Relaxed structures from a DFT study of Mn on B's site in BN (P63/mmc)

They can include metastable forms and reference structures, such as a clean host or a free molecule. Learned potentials proposed many of the starting structures, and made any amorphous part.

A periodic cell (B47MnN48, charge +1, atomic moments summing to 2.8 μB), relaxed in r2SCAN+rVV10:
96
Lattice="3.7508 -6.4965 6.5286 -7.5016 0 6.5286 -5.001 -8.662 0" pbc="T T T"
N -3.752 -3.595 1.545
B -2.5 -2.89 1.545
N -2.513 -1.454 1.536
B -3.735 -9.426 1.636
B -2.457 -7.213 1.64
N -2.495 -5.772 1.632
B -3.728 -5.024 1.624
B -1.241 -5.05 1.6
N -1.251 -3.61 1.579
B 0.002 -2.899 1.599
N -0.001 -1.452 1.625
B -1.264 -0.756 1.609
N -6.349 -7.991 1.73
N -3.653 -7.998 1.77
N -5.007 -5.663 1.76
Mn -5.01 -7.219 2.613
N -5.001 -7.218 4.816
B -3.748 -12.274 4.899
N -5 -11.549 4.907
N -2.5 -11.55 4.903
B -7.508 -10.109 4.911
B -5 -10.114 4.929
B -2.493 -10.112 4.909
N -8.752 -9.384 4.899
N -6.251 -9.384 4.931
N -3.75 -9.385 4.931
N -1.249 -9.385 4.89
B -6.279 -7.954 4.945
B -3.723 -7.954 4.942
B -8.762 -7.943 4.91
B -1.24 -7.944 4.899
N -7.505 -7.217 4.931
N -2.497 -7.217 4.927
N 0.001 -7.218 4.88
B -7.508 -5.769 4.928
B -2.494 -5.77 4.926
B 0.003 -5.775 4.889
B -5.001 -5.745 4.947
N -3.75 -5.051 4.934
N -1.25 -5.053 4.901
N 1.251 -5.053 4.891
N -6.252 -5.05 4.933
B -6.255 -3.599 4.909
B -3.75 -3.601 4.914
B -1.25 -3.61 4.904
N -5.001 -2.888 4.9
N -2.499 -2.886 4.905
B -5.005 -1.443 4.892
N -6.257 -12.267 8.131
B -7.506 -11.549 8.131
B -5.014 -11.542 8.14
N -9.989 -10.124 8.107
N -7.497 -10.107 8.125
N -5.006 -10.102 8.128
N -2.512 -10.082 8.094
B -8.742 -9.392 8.116
B -6.252 -9.381 8.128
B -3.764 -9.37 8.112
B -1.255 -9.371 8.086
N -8.731 -7.947 8.108
N -6.248 -7.938 8.117
N -3.758 -7.932 8.11
N -1.258 -7.933 8.086
B -7.49 -7.216 8.12
B -5.003 -7.212 8.131
B -2.508 -7.214 8.11
B -0.01 -7.22 8.081
N -7.5 -5.775 8.129
N -5.007 -5.772 8.129
N -2.507 -5.775 8.12
N -0.027 -5.777 8.091
B -6.253 -5.051 8.135
B -3.754 -5.057 8.133
B -1.268 -5.046 8.113
N -6.249 -3.611 8.132
N -3.748 -3.618 8.128
B -4.993 -2.903 8.122
B -3.799 -13.706 8.15
N -3.761 -12.265 8.166
B -2.532 -11.512 8.162
B -7.504 -14.436 11.42
N -8.751 -13.716 11.414
N -6.252 -13.714 11.43
B -8.751 -12.275 11.422
B -6.255 -12.271 11.424
N -5.001 -11.55 11.43
N -7.502 -11.55 11.418
B -7.498 -10.108 11.409
B -5.003 -10.105 11.415
N -6.25 -9.383 11.402
N -3.752 -9.383 11.419
B -6.249 -7.94 11.403
B -3.752 -7.938 11.411
N -5 -7.218 11.407
N -2.5 -7.218 11.417
B -4.999 -5.775 11.415

A periodic cell (B47MnN48, charge -2, atomic moments summing to 3.8 μB), relaxed in r2SCAN+rVV10:
96
Lattice="3.7508 -6.4965 6.5286 -7.5016 0 6.5286 -5.001 -8.662 0" pbc="T T T"
N -3.645 -8.042 1.591
B -2.492 -7.265 1.633
N -2.505 -5.794 1.602
N -5.022 -5.665 1.612
B -3.775 -5.053 1.621
B -1.264 -5.075 1.633
N -3.746 -3.597 1.638
N -1.254 -3.624 1.649
B -2.504 -2.891 1.621
N -2.508 -1.459 1.625
B -3.709 -9.418 1.747
B -0.004 -2.897 1.709
N -0.002 -1.464 1.821
B -1.286 -0.736 1.921
N -6.413 -8.042 2.474
B -6.261 -7.953 4.174
N -6.266 -9.411 4.649
N -7.527 -7.221 4.643
N -5 -7.221 4.588
B -3.78 -7.942 4.727
B -5.012 -5.804 4.717
B -7.502 -10.11 4.783
B -5.03 -10.112 4.785
N -8.768 -9.393 4.804
N -3.766 -9.397 4.794
B -8.75 -7.941 4.796
B -7.518 -5.801 4.772
N -6.266 -5.066 4.772
N -3.767 -5.063 4.848
N -5.022 -11.559 4.916
B -2.526 -10.118 4.905
N -1.27 -9.397 4.919
B -1.269 -7.948 4.914
N -2.517 -7.229 4.858
B -2.52 -5.787 4.862
N -1.272 -5.064 4.911
B -6.269 -3.63 4.855
B -3.766 -3.622 4.875
B -1.268 -3.62 4.905
N -5.019 -2.899 4.879
N -2.517 -2.898 4.889
B -5.013 -1.452 4.894
B -3.78 -12.295 4.999
N -2.521 -11.564 5.003
N -0.02 -7.232 4.978
B -0.015 -5.779 4.982
B -1.268 -12.277 5.073
N 1.214 -5.06 5.068
B 2.448 -5.812 5.434
Mn -1.575 -13.916 7.395
N -1.258 -7.945 8.127
B -2.504 -7.23 8.13
B -0.004 -7.233 8.145
N -2.506 -5.791 8.123
N -0.02 -5.792 8.149
B -1.253 -5.071 8.134
N -6.247 -12.29 8.178
B -7.492 -11.573 8.188
B -4.988 -11.571 8.223
N -7.486 -10.132 8.199
N -4.997 -10.12 8.186
N -2.521 -10.074 8.238
B -8.737 -9.413 8.236
B -6.242 -9.403 8.178
B -3.758 -9.376 8.194
B -1.253 -9.386 8.173
N -8.716 -7.969 8.228
N -6.241 -7.959 8.178
N -3.76 -7.938 8.151
B -7.489 -7.24 8.191
B -5.005 -7.225 8.158
N -7.503 -5.794 8.175
N -5.007 -5.785 8.161
B -6.261 -5.067 8.181
B -3.752 -5.077 8.156
N -6.249 -3.627 8.205
N -3.739 -3.642 8.195
B -4.987 -2.924 8.235
N -3.752 -12.287 8.336
B -2.493 -11.52 8.261
N -9.969 -10.165 8.285
B -3.776 -13.76 8.442
N -5.019 -11.565 11.427
B -5.02 -10.125 11.442
N -3.769 -9.403 11.433
N -6.263 -13.727 11.468
B -6.266 -12.286 11.471
N -7.52 -11.562 11.49
B -7.522 -10.118 11.462
N -6.271 -9.403 11.45
B -6.262 -7.955 11.513
B -3.778 -7.956 11.515
N -2.516 -7.231 11.514
B -7.504 -14.45 11.591
N -5.02 -7.255 11.589
N -8.752 -13.719 11.771

A periodic cell (B99MnN100, charge +2, atomic moments summing to 2 μB), relaxed in r2SCAN+rVV10:
200
Lattice="12.5026 0 0 6.2513 10.8276 0 0 0 13.0573" pbc="T T T"
N 3.765 0.72 1.589
N 6.248 0.722 1.589
N 8.732 0.72 1.581
B 5.011 1.449 1.588
B 7.486 1.449 1.586
B 2.547 1.456 1.645
B 9.95 1.456 1.637
N 2.505 2.893 1.636
N 5.002 2.89 1.604
N 7.496 2.89 1.604
N 9.992 2.892 1.635
B 3.764 3.619 1.604
B 6.249 3.614 1.607
B 8.733 3.619 1.605
B 11.215 3.647 1.639
B 13.785 3.647 1.639
N 3.751 5.056 1.601
N 6.249 5.053 1.617
N 8.746 5.056 1.604
N 11.243 5.069 1.582
N 13.756 5.07 1.581
B 5.002 5.773 1.605
B 7.496 5.774 1.607
B 9.989 5.785 1.586
B 12.499 5.788 1.582
B 15.011 5.784 1.582
N 4.998 7.216 1.6
N 7.5 7.216 1.604
N 10 7.219 1.59
N 12.5 7.221 1.59
N 15 7.22 1.584
B 6.249 7.923 1.604
B 8.752 7.928 1.589
B 11.249 7.941 1.59
B 13.75 7.941 1.585
B 16.248 7.927 1.581
N 6.249 9.376 1.634
N 8.76 9.372 1.589
N 11.252 9.383 1.595
N 13.748 9.383 1.589
N 16.239 9.371 1.578
B 7.514 10.059 1.643
B 10.01 10.1 1.589
B 12.5 10.106 1.589
B 14.989 10.1 1.58
B 17.486 10.057 1.635
N 1.333 0.674 1.783
N 11.163 0.672 1.77
N 12.5 2.987 1.776
Mn 12.495 1.444 2.6
N 12.503 1.444 4.658
B 1.288 0.7 4.877
B 3.763 0.717 4.919
B 6.252 0.719 4.904
B 8.74 0.717 4.919
B 11.215 0.7 4.878
N 2.503 1.444 4.913
N 5.002 1.443 4.906
N 7.501 1.443 4.905
N 10.001 1.444 4.913
B 2.51 2.893 4.919
B 5.004 2.887 4.908
B 7.499 2.887 4.907
B 9.993 2.893 4.917
B 12.503 2.931 4.877
N 3.751 3.609 4.907
N 6.252 3.609 4.898
N 8.752 3.609 4.907
N 11.252 3.611 4.91
N 13.754 3.611 4.912
B 3.752 5.056 4.907
B 6.252 5.053 4.901
B 8.751 5.056 4.907
B 11.251 5.066 4.917
B 13.755 5.066 4.918
N 5.001 5.775 4.898
N 7.502 5.775 4.898
N 10.002 5.776 4.904
N 12.503 5.776 4.904
N 15.003 5.776 4.904
B 4.999 7.216 4.907
B 7.504 7.216 4.908
B 10.005 7.22 4.903
B 12.503 7.223 4.897
B 15.001 7.22 4.903
N 6.252 7.941 4.907
N 8.753 7.94 4.906
N 11.253 7.941 4.891
N 13.753 7.941 4.891
N 16.253 7.94 4.904
B 6.252 9.373 4.918
B 8.763 9.376 4.919
B 11.257 9.382 4.899
B 13.749 9.382 4.898
B 16.243 9.376 4.919
N 7.503 10.104 4.912
N 10.004 10.105 4.906
N 12.503 10.105 4.893
N 15.002 10.105 4.906
N 17.503 10.104 4.912
N 1.25 0.722 8.136
N 11.253 0.722 8.138
B 12.503 1.443 8.149
N 2.501 2.887 8.147
N 10.002 2.887 8.147
N 12.503 2.887 8.133
B 11.251 3.61 8.149
B 13.754 3.61 8.148
N 11.252 5.053 8.149
N 13.753 5.053 8.149
N 6.251 9.384 8.149
N 3.751 0.722 8.151
N 6.252 0.722 8.155
N 8.752 0.722 8.152
B 2.502 1.443 8.15
B 5.002 1.444 8.157
B 7.501 1.444 8.157
B 10.001 1.443 8.152
N 5.001 2.887 8.155
N 7.502 2.887 8.155
B 3.752 3.609 8.156
B 6.251 3.609 8.158
B 8.751 3.61 8.156
N 3.751 5.053 8.153
N 6.251 5.053 8.155
N 8.752 5.053 8.154
B 5.001 5.775 8.157
B 7.501 5.774 8.157
B 10.002 5.775 8.156
B 12.503 5.775 8.153
B 15.003 5.775 8.155
N 5.001 7.218 8.154
N 7.502 7.218 8.154
N 10.002 7.218 8.154
N 12.503 7.218 8.151
N 15.003 7.218 8.153
B 6.251 7.939 8.157
B 8.752 7.939 8.156
B 11.252 7.94 8.155
B 13.753 7.94 8.155
B 16.254 7.939 8.157
N 8.752 9.384 8.15
N 11.252 9.384 8.152
N 13.753 9.384 8.153
N 16.254 9.384 8.152
B 7.502 10.104 8.151
B 10.003 10.105 8.155
B 12.502 10.105 8.156
B 15.002 10.105 8.156
B 17.503 10.104 8.152
B 1.25 0.721 11.44
B 3.751 0.721 11.422
B 6.251 0.721 11.412
B 8.751 0.721 11.422
B 11.253 0.721 11.44
N 2.5 1.442 11.443
N 5.001 1.442 11.42
N 7.502 1.442 11.419
N 10.002 1.443 11.442
B 2.501 2.887 11.43
B 5.001 2.886 11.416
B 7.501 2.886 11.416
B 10.002 2.887 11.43
B 12.502 2.886 11.44
N 3.75 3.608 11.425
N 6.251 3.608 11.418
N 8.752 3.608 11.425
N 11.252 3.608 11.441
N 13.753 3.608 11.441
B 3.751 5.052 11.415
B 6.251 5.052 11.413
B 8.752 5.052 11.415
B 11.252 5.053 11.421
B 13.753 5.053 11.42
N 5.001 5.774 11.417
N 7.501 5.774 11.417
N 10.002 5.774 11.418
N 12.502 5.774 11.42
N 15.003 5.774 11.417
B 5.001 7.217 11.415
B 7.502 7.217 11.415
B 10.002 7.218 11.411
B 12.502 7.218 11.409
B 15.003 7.218 11.41
N 6.251 7.939 11.425
N 8.752 7.939 11.418
N 11.252 7.939 11.412
N 13.753 7.939 11.412
N 16.253 7.939 11.417
B 6.251 9.383 11.43
B 8.752 9.383 11.421
B 11.253 9.383 11.41
B 13.752 9.383 11.41
B 16.253 9.383 11.421
N 7.501 10.105 11.441
N 10.002 10.105 11.422
N 12.502 10.105 11.414
N 15.003 10.105 11.421
N 17.503 10.105 11.442
N 12.502 1.443 11.45

A periodic cell (B99MnN100, atomic moments summing to 3.6 μB), relaxed in r2SCAN+rVV10:
200
Lattice="12.5026 0 0 6.2513 10.8276 0 0 0 13.0573" pbc="T T T"
N 13.766 5.095 1.545
N 16.223 9.351 1.54
N 3.764 0.724 1.58
N 6.245 0.722 1.585
N 8.723 0.715 1.551
B 5.005 1.448 1.589
B 7.49 1.443 1.58
B 9.981 1.422 1.638
N 2.508 2.903 1.645
N 5.006 2.891 1.613
N 7.503 2.887 1.615
B 3.756 3.615 1.614
B 6.256 3.609 1.62
B 8.759 3.604 1.625
B 11.259 3.639 1.639
B 13.764 3.662 1.635
N 3.756 5.058 1.601
N 6.254 5.051 1.631
N 8.752 5.051 1.615
N 11.243 5.082 1.556
B 5.005 5.772 1.611
B 7.503 5.77 1.62
B 9.996 5.784 1.582
B 12.501 5.791 1.557
B 15.011 5.79 1.57
N 4.999 7.211 1.601
N 7.501 7.212 1.614
N 9.998 7.223 1.587
N 12.496 7.231 1.578
N 14.996 7.222 1.575
B 6.249 7.932 1.616
B 8.75 7.933 1.591
B 11.246 7.946 1.584
B 13.746 7.943 1.575
B 16.244 7.925 1.568
N 6.242 9.369 1.648
N 8.756 9.37 1.58
N 11.246 9.386 1.591
N 13.738 9.383 1.575
B 9.999 10.106 1.583
B 12.494 10.107 1.583
B 14.987 10.098 1.553
B 17.463 10.069 1.635
B 2.522 1.455 1.652
N 10.008 2.884 1.656
B 7.503 10.08 1.653
N 11.143 0.632 1.762
N 1.341 0.669 1.787
N 12.525 3.026 1.76
Mn 12.512 1.438 2.727
B 3.756 0.72 4.949
B 6.251 0.721 4.903
B 8.745 0.719 4.938
N 5.001 1.443 4.918
N 7.501 1.443 4.913
B 5.002 2.887 4.919
B 7.5 2.887 4.915
N 3.751 3.61 4.938
N 6.251 3.609 4.907
N 8.752 3.609 4.932
B 3.751 5.054 4.917
B 6.251 5.053 4.904
B 8.751 5.054 4.914
B 11.252 5.06 4.937
B 13.754 5.06 4.946
N 5.001 5.774 4.906
N 7.502 5.774 4.906
N 10.002 5.775 4.913
N 12.502 5.776 4.922
N 15.003 5.776 4.916
B 5 7.217 4.916
B 7.502 7.217 4.918
B 10.003 7.219 4.903
B 12.502 7.22 4.895
B 15.002 7.219 4.901
N 6.251 7.939 4.936
N 8.752 7.94 4.918
N 11.252 7.941 4.893
N 13.752 7.94 4.891
N 16.252 7.939 4.915
B 8.756 9.38 4.947
B 11.253 9.383 4.898
B 13.751 9.383 4.896
B 16.248 9.379 4.945
N 10.002 10.106 4.928
N 12.502 10.105 4.894
N 15.002 10.105 4.922
B 1.271 0.709 5.024
B 11.232 0.707 5.012
N 2.503 1.444 5.003
N 9.999 1.443 4.987
N 12.501 1.444 4.959
B 2.506 2.892 4.986
B 9.997 2.89 4.97
B 12.505 2.913 5.012
N 11.251 3.612 4.986
N 13.756 3.614 5.007
B 6.25 9.377 4.983
N 7.502 10.103 5
N 17.501 10.1 5.005
N 1.25 0.722 8.19
N 3.751 0.722 8.182
N 6.251 0.722 8.171
N 8.752 0.722 8.178
N 11.252 0.722 8.188
B 2.501 1.444 8.193
B 5.001 1.444 8.179
B 7.501 1.444 8.176
B 10.001 1.444 8.188
B 12.502 1.444 8.2
N 2.501 2.887 8.189
N 5.001 2.887 8.176
N 7.501 2.887 8.174
N 10.002 2.887 8.185
N 12.502 2.887 8.188
B 3.751 3.609 8.183
B 6.251 3.609 8.175
B 8.751 3.609 8.18
B 11.251 3.61 8.189
B 13.753 3.61 8.19
N 3.751 5.053 8.174
N 6.251 5.053 8.171
N 8.752 5.053 8.174
N 11.252 5.053 8.178
N 13.753 5.053 8.179
B 5.001 5.774 8.174
B 7.501 5.774 8.174
B 10.002 5.775 8.176
B 12.502 5.775 8.177
B 15.003 5.775 8.176
N 5.001 7.218 8.173
N 7.502 7.218 8.175
N 10.002 7.218 8.17
N 12.502 7.218 8.166
N 15.003 7.218 8.168
B 6.251 7.939 8.181
B 8.752 7.94 8.178
B 11.252 7.94 8.17
B 13.753 7.94 8.168
B 16.253 7.94 8.175
N 6.251 9.384 8.188
N 8.752 9.384 8.181
N 11.252 9.384 8.168
N 13.753 9.384 8.166
N 16.253 9.384 8.178
B 7.502 10.104 8.192
B 10.002 10.105 8.18
B 12.502 10.105 8.17
B 15.003 10.105 8.176
B 17.503 10.105 8.189
B 3.749 0.722 11.433
B 6.251 0.722 11.418
B 8.752 0.722 11.428
N 2.499 1.443 11.444
N 5 1.443 11.423
N 7.501 1.443 11.42
N 10.002 1.443 11.439
N 12.502 1.443 11.442
B 2.499 2.887 11.441
B 5 2.887 11.428
B 7.501 2.887 11.427
B 10.002 2.886 11.441
N 3.75 3.609 11.429
N 6.251 3.609 11.425
N 8.751 3.609 11.43
N 11.252 3.608 11.44
N 13.752 3.609 11.439
B 3.75 5.052 11.424
B 6.251 5.052 11.426
B 8.751 5.052 11.428
B 11.252 5.051 11.429
B 13.752 5.051 11.426
N 5.001 5.774 11.422
N 7.501 5.774 11.425
N 10.001 5.774 11.421
N 12.502 5.774 11.416
N 15.003 5.774 11.415
B 5.001 7.218 11.423
B 7.501 7.218 11.428
B 10.001 7.218 11.419
B 12.502 7.217 11.411
B 15.003 7.218 11.412
N 6.251 7.94 11.429
N 8.751 7.94 11.423
N 11.251 7.94 11.411
N 13.752 7.94 11.406
N 16.253 7.939 11.414
B 6.25 9.384 11.44
B 8.75 9.384 11.432
B 11.251 9.384 11.415
B 13.753 9.384 11.411
B 16.254 9.384 11.425
N 7.501 10.105 11.443
N 10.001 10.105 11.424
N 12.502 10.105 11.411
N 15.002 10.105 11.415
N 17.503 10.105 11.438
B 1.248 0.723 11.451
B 11.253 0.722 11.45
B 12.502 2.885 11.451

A periodic cell (B99MnN100, charge -2, atomic moments summing to 3.7 μB), relaxed in r2SCAN+rVV10:
200
Lattice="12.5026 0 0 6.2513 10.8276 0 0 0 13.0573" pbc="T T T"
N 1.332 0.674 1.219
B 2.504 1.415 1.454
N 2.508 2.889 1.535
N 13.77 5.085 1.471
B 12.508 5.779 1.527
B 15.013 5.779 1.499
N 12.507 7.224 1.54
N 15.006 7.216 1.498
B 13.757 7.937 1.525
B 16.254 7.929 1.5
N 6.254 9.376 1.537
N 13.75 9.377 1.542
N 16.234 9.352 1.474
B 7.528 10.116 1.454
B 15.001 10.098 1.529
N 3.781 0.714 1.567
N 6.258 0.715 1.598
N 8.734 0.712 1.568
B 5.01 1.437 1.599
B 7.505 1.435 1.598
N 5.012 2.884 1.591
N 7.512 2.882 1.635
B 3.748 3.598 1.562
B 6.262 3.601 1.617
B 13.748 3.639 1.647
N 6.261 5.047 1.615
N 8.761 5.046 1.631
N 3.761 5.051 1.553
N 11.251 5.073 1.565
B 5.009 5.769 1.581
B 7.513 5.769 1.615
B 10.011 5.775 1.594
N 5.008 7.21 1.553
N 7.51 7.21 1.588
N 10.011 7.215 1.595
B 6.259 7.947 1.562
B 8.762 7.934 1.597
B 11.258 7.939 1.582
N 8.773 9.36 1.565
N 11.262 9.378 1.597
B 10.01 10.101 1.58
B 12.506 10.101 1.583
B 17.475 10.094 1.647
B 8.779 3.593 1.678
B 10.007 1.404 1.778
N 10.017 2.878 1.782
B 11.289 3.624 1.778
N 11.138 0.617 1.972
N 12.536 3.04 1.976
Mn 12.801 1.27 2.759
B 1.258 0.718 4.606
B 3.744 0.734 4.91
B 6.248 0.726 4.899
B 8.748 0.725 4.933
N 5.007 1.449 4.923
N 7.499 1.447 4.916
N 2.52 1.455 4.926
N 12.483 1.455 4.926
B 2.507 2.877 4.947
B 5.001 2.89 4.915
B 7.499 2.89 4.913
N 3.756 3.616 4.94
N 6.252 3.612 4.907
N 8.746 3.612 4.938
B 13.751 5.048 4.917
B 3.75 5.053 4.905
B 6.249 5.054 4.899
B 8.748 5.053 4.913
B 11.248 5.054 4.932
N 5 5.775 4.901
N 7.499 5.772 4.907
N 9.998 5.775 4.917
N 12.499 5.776 4.91
N 15.001 5.777 4.898
B 5 7.219 4.907
B 7.499 7.217 4.916
B 9.997 7.219 4.9
B 12.498 7.219 4.879
B 15.001 7.219 4.879
N 6.248 7.932 4.943
N 8.75 7.932 4.923
N 11.249 7.941 4.885
N 13.749 7.942 4.874
N 16.25 7.94 4.9
B 8.738 9.384 4.91
B 11.242 9.39 4.875
B 13.75 9.387 4.879
B 16.257 9.388 4.92
N 7.501 10.083 4.927
N 10 10.107 4.886
N 12.5 10.108 4.884
N 15 10.107 4.911
B 11.242 0.725 4.958
N 9.99 1.448 4.996
B 9.997 2.89 4.967
B 12.495 2.895 4.956
N 11.242 3.618 4.993
N 13.754 3.613 4.969
B 6.263 9.383 4.951
N 17.501 10.103 4.973
N 1.249 0.723 8.148
N 3.75 0.722 8.149
B 2.497 1.443 8.138
N 15.001 7.219 8.149
B 8.75 7.943 8.149
B 11.251 7.941 8.149
B 13.751 7.941 8.148
N 8.751 9.385 8.148
N 11.252 9.384 8.148
B 7.5 10.108 8.138
B 10 10.107 8.145
B 12.501 10.106 8.149
N 6.25 0.722 8.156
N 8.75 0.722 8.167
N 11.251 0.722 8.164
B 4.998 1.443 8.151
B 7.5 1.444 8.162
B 10.002 1.444 8.167
B 12.503 1.443 8.154
N 2.499 2.889 8.155
N 5 2.888 8.156
N 7.5 2.888 8.166
N 10.001 2.888 8.175
N 12.501 2.888 8.163
B 3.748 3.609 8.151
B 6.249 3.609 8.158
B 8.751 3.609 8.168
B 11.252 3.609 8.166
B 13.751 3.609 8.155
N 3.749 5.054 8.152
N 6.25 5.054 8.157
N 8.751 5.054 8.165
N 11.251 5.054 8.165
N 13.751 5.054 8.157
B 4.999 5.776 8.152
B 7.5 5.776 8.157
B 10.001 5.776 8.161
B 12.502 5.775 8.156
B 15.001 5.775 8.15
N 4.999 7.219 8.152
N 7.5 7.219 8.155
N 10.001 7.219 8.155
N 12.501 7.219 8.15
B 6.25 7.943 8.151
B 16.252 7.941 8.15
N 6.249 9.385 8.155
N 13.751 9.384 8.151
N 16.251 9.384 8.157
B 15.002 10.106 8.157
B 17.503 10.107 8.155
B 3.744 0.725 11.411
B 6.247 0.724 11.416
B 8.751 0.724 11.436
B 11.253 0.726 11.444
N 2.498 1.446 11.403
N 4.998 1.446 11.405
N 7.498 1.446 11.423
N 9.998 1.446 11.445
N 12.497 1.446 11.417
B 2.495 2.887 11.419
B 4.997 2.889 11.412
B 7.499 2.889 11.435
B 12.499 2.884 11.445
N 3.748 3.61 11.398
N 6.248 3.611 11.415
N 8.748 3.611 11.441
N 11.249 3.61 11.445
N 13.749 3.61 11.417
B 3.748 5.053 11.398
B 6.248 5.054 11.414
B 8.749 5.054 11.433
B 11.249 5.052 11.435
B 13.749 5.051 11.412
N 4.998 5.776 11.394
N 7.498 5.776 11.412
N 9.998 5.776 11.421
N 12.499 5.776 11.402
N 15 5.775 11.385
B 4.999 7.22 11.397
B 7.497 7.22 11.408
B 9.997 7.22 11.412
B 12.499 7.219 11.399
B 15.001 7.219 11.388
N 6.248 7.941 11.394
N 8.748 7.941 11.4
N 11.248 7.942 11.398
N 13.749 7.941 11.383
N 16.25 7.941 11.384
B 6.249 9.388 11.415
B 8.745 9.387 11.407
B 11.247 9.386 11.405
B 13.75 9.386 11.401
B 16.253 9.387 11.412
N 7.497 10.106 11.399
N 9.998 10.107 11.402
N 12.499 10.107 11.4
N 14.999 10.107 11.403
N 17.5 10.108 11.415
B 1.244 0.725 11.456
B 10.001 2.888 11.458

A periodic cell (B99MnN100, charge -1, atomic moments summing to 4.4 μB), relaxed in r2SCAN+rVV10:
200
Lattice="12.5026 0 0 6.2513 10.8276 0 0 0 13.0573" pbc="T T T"
N 8.712 0.718 1.53
N 11.236 5.089 1.535
N 13.761 5.086 1.545
B 12.499 5.786 1.548
N 8.773 9.355 1.531
N 16.227 9.355 1.514
B 14.991 10.102 1.536
N 3.781 0.717 1.557
N 6.247 0.72 1.586
N 11.145 0.662 1.599
B 5.006 1.443 1.585
B 7.487 1.444 1.575
B 9.98 1.425 1.578
N 5 2.889 1.617
N 7.494 2.89 1.605
N 9.993 2.894 1.635
B 3.739 3.605 1.635
B 6.246 3.609 1.618
B 8.754 3.607 1.611
N 3.75 5.055 1.61
N 6.248 5.053 1.629
N 8.745 5.056 1.604
B 4.997 5.774 1.611
B 7.497 5.775 1.612
B 9.993 5.785 1.564
B 15.003 5.783 1.57
N 4.997 7.214 1.589
N 7.499 7.214 1.595
N 10.002 7.22 1.568
N 12.499 7.229 1.566
N 14.996 7.22 1.57
B 6.248 7.946 1.591
B 8.754 7.931 1.561
B 11.25 7.942 1.568
B 13.748 7.942 1.568
B 16.244 7.931 1.558
N 6.249 9.376 1.597
N 11.257 9.38 1.575
N 13.742 9.381 1.57
B 7.529 10.098 1.623
B 10.007 10.102 1.554
B 12.499 10.105 1.577
B 17.473 10.099 1.557
B 2.515 1.422 1.672
N 2.5 2.891 1.693
B 11.258 3.643 1.671
B 13.738 3.64 1.698
N 1.363 0.65 1.785
N 12.495 3.041 1.882
Mn 12.433 1.375 2.822
B 3.754 0.721 4.938
B 6.251 0.722 4.895
B 8.748 0.721 4.938
N 5.002 1.444 4.913
N 7.5 1.444 4.913
B 5.002 2.887 4.911
B 7.5 2.887 4.912
N 3.752 3.61 4.937
N 6.251 3.609 4.905
N 8.75 3.61 4.939
B 3.751 5.053 4.91
B 6.251 5.053 4.897
B 8.751 5.053 4.912
B 11.251 5.055 4.942
B 13.754 5.055 4.94
N 5.001 5.774 4.902
N 7.501 5.774 4.903
N 10.002 5.775 4.914
N 12.503 5.775 4.922
N 15.004 5.775 4.911
B 5.001 7.217 4.907
B 7.502 7.217 4.909
B 10.002 7.218 4.894
B 12.503 7.218 4.887
B 15.003 7.218 4.892
N 6.251 7.937 4.934
N 8.752 7.939 4.912
N 11.252 7.94 4.887
N 13.753 7.94 4.885
N 16.253 7.938 4.909
B 8.754 9.381 4.938
B 11.252 9.384 4.888
B 13.753 9.383 4.886
B 16.251 9.38 4.936
N 10.002 10.105 4.921
N 12.502 10.105 4.887
N 15.002 10.105 4.918
B 1.266 0.713 5.016
B 11.237 0.713 5.008
N 2.506 1.445 5.005
N 9.995 1.445 5.006
N 12.503 1.444 5.034
B 2.504 2.889 4.979
B 9.997 2.89 4.983
B 12.503 2.906 5.02
N 11.248 3.613 5.014
N 13.757 3.613 5.011
B 6.251 9.377 4.979
N 7.503 10.099 5.008
N 17.502 10.098 5.004
N 1.25 0.722 8.199
N 3.751 0.722 8.184
N 6.251 0.722 8.17
N 8.752 0.722 8.181
N 11.252 0.722 8.197
B 2.501 1.443 8.196
B 5.001 1.443 8.178
B 7.502 1.443 8.177
B 10.002 1.443 8.194
B 12.502 1.443 8.207
N 2.501 2.887 8.194
N 5.001 2.887 8.177
N 7.502 2.887 8.176
N 10.002 2.887 8.193
N 12.503 2.887 8.201
B 3.751 3.609 8.184
B 6.251 3.609 8.175
B 8.752 3.609 8.183
B 11.252 3.609 8.196
B 13.753 3.609 8.196
N 3.751 5.053 8.175
N 6.251 5.053 8.17
N 8.752 5.053 8.176
N 11.252 5.053 8.184
N 13.753 5.053 8.183
B 5.001 5.774 8.173
B 7.502 5.774 8.173
B 10.002 5.774 8.178
B 12.502 5.774 8.18
B 15.003 5.774 8.177
N 5.001 7.218 8.172
N 7.502 7.218 8.173
N 10.002 7.218 8.17
N 12.503 7.218 8.167
N 15.003 7.218 8.168
B 6.251 7.94 8.18
B 8.752 7.94 8.176
B 11.252 7.94 8.169
B 13.753 7.94 8.167
B 16.253 7.94 8.174
N 6.251 9.384 8.19
N 8.752 9.384 8.182
N 11.252 9.384 8.167
N 13.753 9.383 8.165
N 16.253 9.384 8.179
B 7.502 10.105 8.194
B 10.002 10.105 8.18
B 12.502 10.105 8.168
B 15.003 10.105 8.177
B 17.503 10.105 8.192
B 3.749 0.722 11.44
B 6.251 0.722 11.419
B 8.754 0.722 11.429
N 2.5 1.443 11.45
N 5.001 1.444 11.423
N 7.501 1.444 11.415
N 10.002 1.443 11.438
B 5 2.887 11.434
B 7.502 2.887 11.429
B 10.004 2.886 11.449
N 3.751 3.609 11.435
N 6.251 3.609 11.424
N 8.751 3.609 11.428
N 11.252 3.608 11.446
B 3.751 5.052 11.431
B 6.251 5.052 11.427
B 8.752 5.052 11.428
B 11.252 5.05 11.437
B 13.753 5.05 11.438
N 5.001 5.774 11.419
N 7.501 5.774 11.42
N 10.002 5.774 11.417
N 12.502 5.774 11.418
N 15.003 5.774 11.418
B 5.002 7.218 11.422
B 7.501 7.218 11.425
B 10.001 7.217 11.417
B 12.502 7.217 11.413
B 15.004 7.217 11.414
N 6.251 7.939 11.421
N 8.751 7.939 11.415
N 11.252 7.94 11.405
N 13.753 7.939 11.402
N 16.254 7.939 11.408
B 6.251 9.385 11.443
B 8.75 9.384 11.434
B 11.251 9.384 11.414
B 13.754 9.384 11.409
B 16.255 9.384 11.425
N 7.501 10.105 11.441
N 10.002 10.105 11.419
N 12.502 10.105 11.406
N 15.003 10.105 11.409
N 17.504 10.105 11.434
B 1.248 0.723 11.468
B 11.255 0.723 11.465
N 12.503 1.443 11.45
B 2.499 2.886 11.457
B 12.503 2.884 11.468
N 13.753 3.608 11.45
